Relaxed structures: CsPd2H

In CsPd2H, every Cs atom was replaced by Li, Na or K. Each began in the structure of CsPd2H, and the atoms and the lattice relaxed within its symmetry.

CsPd2H (Fd-3m), relaxed in PBEsol (Quantum ESPRESSO):
{"group": "Fd-3m", "origin": 2, "cell": {"a": 8.302}, "sites": [["Cs", "8a", 0.125, 0.125, 0.125], ["H", "8b", 0.125, 0.125, 0.625], ["Pd", "16d", 0, 0, 0.5]]}

CsPd2H (Fd-3m), relaxed in LDA (GPAW):
{"group": "Fd-3m", "origin": 2, "cell": {"a": 8.218}, "sites": [["Cs", "8a", 0.125, 0.125, 0.125], ["H", "8b", 0.125, 0.125, 0.625], ["Pd", "16d", 0, 0, 0.5]]}

CsPd2H (Fd-3m), relaxed in mBEEF (VASP):
{"group": "Fd-3m", "origin": 2, "cell": {"a": 8.496}, "sites": [["Cs", "8a", 0.125, 0.125, 0.125], ["H", "8b", 0.125, 0.125, 0.625], ["Pd", "16d", 0, 0, 0.5]]}

CsPd2H (Fd-3m), relaxed in optB88-vdW (SIESTA):
{"group": "Fd-3m", "origin": 2, "cell": {"a": 8.477}, "sites": [["Cs", "8a", 0.125, 0.125, 0.125], ["H", "8b", 0.125, 0.125, 0.625], ["Pd", "16d", 0, 0, 0.5]]}

LiPd2H (Fd-3m), unstable to distortion according to a learned potential, relaxed in PBEsol (Quantum ESPRESSO):
{"group": "Fd-3m", "origin": 2, "cell": {"a": 7.805}, "sites": [["H", "8b", 0.125, 0.125, 0.625], ["Li", "8a", 0.125, 0.125, 0.125], ["Pd", "16d", 0, 0, 0.5]]}

LiPd2H (Fd-3m), unstable to distortion according to a learned potential, relaxed in LDA (GPAW):
{"group": "Fd-3m", "origin": 2, "cell": {"a": 7.715}, "sites": [["H", "8b", 0.125, 0.125, 0.625], ["Li", "8a", 0.125, 0.125, 0.125], ["Pd", "16d", 0, 0, 0.5]]}

LiPd2H (Fd-3m), unstable to distortion according to a learned potential, relaxed in mBEEF (VASP):
{"group": "Fd-3m", "origin": 2, "cell": {"a": 7.782}, "sites": [["H", "8b", 0.125, 0.125, 0.625], ["Li", "8a", 0.125, 0.125, 0.125], ["Pd", "16d", 0, 0, 0.5]]}

LiPd2H (Fd-3m), unstable to distortion according to a learned potential, relaxed in optB88-vdW (SIESTA):
{"group": "Fd-3m", "origin": 2, "cell": {"a": 7.927}, "sites": [["H", "8b", 0.125, 0.125, 0.625], ["Li", "8a", 0.125, 0.125, 0.125], ["Pd", "16d", 0, 0, 0.5]]}

NaPd2H (Fd-3m), relaxed in PBEsol (Quantum ESPRESSO):
{"group": "Fd-3m", "origin": 2, "cell": {"a": 7.931}, "sites": [["H", "8b", 0.125, 0.125, 0.625], ["Na", "8a", 0.125, 0.125, 0.125], ["Pd", "16d", 0, 0, 0.5]]}

NaPd2H (Fd-3m), relaxed in LDA (GPAW):
{"group": "Fd-3m", "origin": 2, "cell": {"a": 7.824}, "sites": [["H", "8b", 0.125, 0.125, 0.625], ["Na", "8a", 0.125, 0.125, 0.125], ["Pd", "16d", 0, 0, 0.5]]}

NaPd2H (Fd-3m), relaxed in mBEEF (VASP):
{"group": "Fd-3m", "origin": 2, "cell": {"a": 7.925}, "sites": [["H", "8b", 0.125, 0.125, 0.625], ["Na", "8a", 0.125, 0.125, 0.125], ["Pd", "16d", 0, 0, 0.5]]}

NaPd2H (Fd-3m), relaxed in optB88-vdW (SIESTA):
{"group": "Fd-3m", "origin": 2, "cell": {"a": 8.054}, "sites": [["H", "8b", 0.125, 0.125, 0.625], ["Na", "8a", 0.125, 0.125, 0.125], ["Pd", "16d", 0, 0, 0.5]]}

KPd2H (Fd-3m), relaxed in PBEsol (Quantum ESPRESSO):
{"group": "Fd-3m", "origin": 2, "cell": {"a": 8.118}, "sites": [["H", "8b", 0.125, 0.125, 0.625], ["K", "8a", 0.125, 0.125, 0.125], ["Pd", "16d", 0, 0, 0.5]]}

KPd2H (Fd-3m), relaxed in LDA (GPAW):
{"group": "Fd-3m", "origin": 2, "cell": {"a": 8.006}, "sites": [["H", "8b", 0.125, 0.125, 0.625], ["K", "8a", 0.125, 0.125, 0.125], ["Pd", "16d", 0, 0, 0.5]]}

KPd2H (Fd-3m), relaxed in mBEEF (VASP):
{"group": "Fd-3m", "origin": 2, "cell": {"a": 8.211}, "sites": [["H", "8b", 0.125, 0.125, 0.625], ["K", "8a", 0.125, 0.125, 0.125], ["Pd", "16d", 0, 0, 0.5]]}

KPd2H (Fd-3m), relaxed in optB88-vdW (SIESTA):
{"group": "Fd-3m", "origin": 2, "cell": {"a": 8.248}, "sites": [["H", "8b", 0.125, 0.125, 0.625], ["K", "8a", 0.125, 0.125, 0.125], ["Pd", "16d", 0, 0, 0.5]]}
